Crystal record: MgP2TiS6 (C2)

MgP2TiS6 was built from MgP2TiSe6 (C2; itself made from MnPS3 by substitution) by replacing Se by S.

How was it computed?
We optimised the atoms and lattice with plane-wave PBE+D3(BJ), keeping the symmetry.

Computing times, on virtual CPUs of a shared Intel Xeon (Granite Rapids) server
Method | k-points | One run
PBE+D3(BJ) | 6×6×5 | 3.9 min on 2 CPUs
One run is the wall time to compute the 10-atom cell from scratch, at fixed geometry with those k-points, plus any analysis of its bands, orbitals and charges, which differs between methods.

The density of states is a broadened average over interpolated bands, and can be 20% or more from the value at the Fermi level itself. The formation energy's elemental references include orthorhombic P and the S8 molecule. Bulk MgP2TiS6 was computed with parallel spins. At its relaxed geometry under PBE+D3(BJ), the lower of two antiparallel starts ends about 95 meV per magnetic atom lower, so the moment, gap and stability given are not the ground state's.

Where are the atoms?
{"space_group": "C2 (No. 5)", "abc_angstrom": [5.999, 10.394, 6.578], "angles": [90, 107.61, 90], "sites": [["Mg", "2a", 0, 0.3328, 0], ["P", "4c", 0.0591, 0, 0.1756], ["Ti", "2a", 0, 0.6671, 0], ["S", "4c", 0.2525, 0.3318, 0.7472], ["S", "4c", 0.2506, 0.0024, 0.7487], ["S", "4c", 0.2546, 0.1659, 0.2527]]}

What does the calculation predict?
Property | PBE+D3(BJ)
Formation energy (eV/atom) | −0.809
Spin moment per atom (μB) | 0.17
Volume per atom (Å³) | 19.54
Density of states at E_F (states/eV per atom) | 0.39

It has no band gap in PBE+D3(BJ), and the states at the Fermi level are mainly Ti d.